Trigonal Pt4S7Te from first principles

Pt4S7Te was modelled from Sn4S7Te (R3m; itself made from SnS2 by substitution) by replacing Sn by Pt.

How was it computed?
We optimised the atoms and lattice with plane-wave PBEsol in VASP, keeping the symmetry. We then ran the hybrid HSE06@PBE (GPAW) and GLLB-SC (GPAW) on the result. For comparison we relaxed it with the machine-learned potential MACE-MPA-0.

Computing times, on virtual CPUs of a shared server
Method | k-points | One run
PBEsol (VASP) | 4×4×4 | not given
GLLB-SC (GPAW) | 4×4×4 | 2.4 min on 2 CPUs
HSE06@PBE (GPAW) | 2×2×2 | 2 min on 2 CPUs
MACE-MPA-0 | n/a | under 1 s on 1 CPU
One run is the wall time to compute the 12-atom cell from scratch, at fixed geometry with those k-points, plus any analysis of its bands, orbitals and charges, which differs between methods.

Spin-orbit coupling is left out of the properties listed below, though the crystal holds Pt and Te. The formation energy's elemental references include the S8 molecule.

Where are the atoms?
The crystal is trigonal (R3m). Its primitive cell in extended XYZ format, in Å:
12
Lattice="3.6234 -2.092 -5.6548 -3.6234 -2.092 -5.6548 0 4.184 -5.6548" pbc="T T T"
S 0 -1.826 -7.887
S -1.581 0.913 -7.887
S 0 0 -10.543
S 1.581 0.913 -7.887
S 0 1.839 -4.862
S 1.593 -0.92 -4.862
S -1.593 -0.92 -4.862
Pt 0 2.048 -9.217
Pt 1.773 -1.024 -9.217
Pt 0 0 -6.367
Pt -1.773 -1.024 -9.217
Te 0 0 -2.015

What does the calculation predict?
Band gap (eV): PBEsol gives 0.82, HSE06@PBE gives 1.35, GLLB-SC gives 1.30
Formation energy (eV/atom): PBEsol gives −0.402, MACE-MPA-0 gives −0.341
Volume per atom (Å³): PBEsol gives 21.43, MACE-MPA-0 gives 21.75
Bulk modulus (GPa): MACE-MPA-0 gives 54
Harmonic-mean electron mass (m_e): PBEsol gives 0.349

In PBEsol the gap is nearly direct; the valence edge is mainly S p.

What is known of its stability?
At 0 K, MACE-MPA-0 finds no imaginary vibration at the zone centre.